Relaxed structures: Sr2CoNiO5

In Sr2CoNiO5, a fraction x of the Sr atoms was replaced by Ba. Every composition used one cell of 9 atoms with 2 of these sites, and the atoms and the lattice relaxed.

Sr2CoNiO5 (P4/mmm), spin-polarized, relaxed in WC (SIESTA):
{"group": "P4/mmm", "cell": {"a": 5.434, "c": 3.626}, "sites": [["Co", "1b", 0, 0, 0.5], ["Ni", "1d", 0.5, 0.5, 0.5], ["O", "1a", 0, 0, 0], ["O", "4k", 0.2606, 0.2606, 0.5], ["Sr", "2f", 0, 0.5, 0]]}

BaSrCoNiO5 (Pmmm), spin-polarized, relaxed in WC (SIESTA):
{"group": "Pmmm", "cell": {"a": 3.722, "b": 5.479, "c": 5.512}, "sites": [["Ba", "1c", 0, 0, 0.5], ["Co", "1b", 0.5, 0, 0], ["Ni", "1h", 0.5, 0.5, 0.5], ["O", "1a", 0, 0, 0], ["O", "4v", 0.5, 0.2681, 0.255], ["Sr", "1e", 0, 0.5, 0]]}

Ba2CoNiO5 (P4/mmm), spin-polarized, unstable to distortion according to a learned potential, relaxed in WC (SIESTA):
{"group": "P4/mmm", "cell": {"a": 5.535, "c": 3.839}, "sites": [["Ba", "2f", 0, 0.5, 0], ["Co", "1b", 0, 0, 0.5], ["Ni", "1d", 0.5, 0.5, 0.5], ["O", "1a", 0, 0, 0], ["O", "4k", 0.2621, 0.2621, 0.5]]}
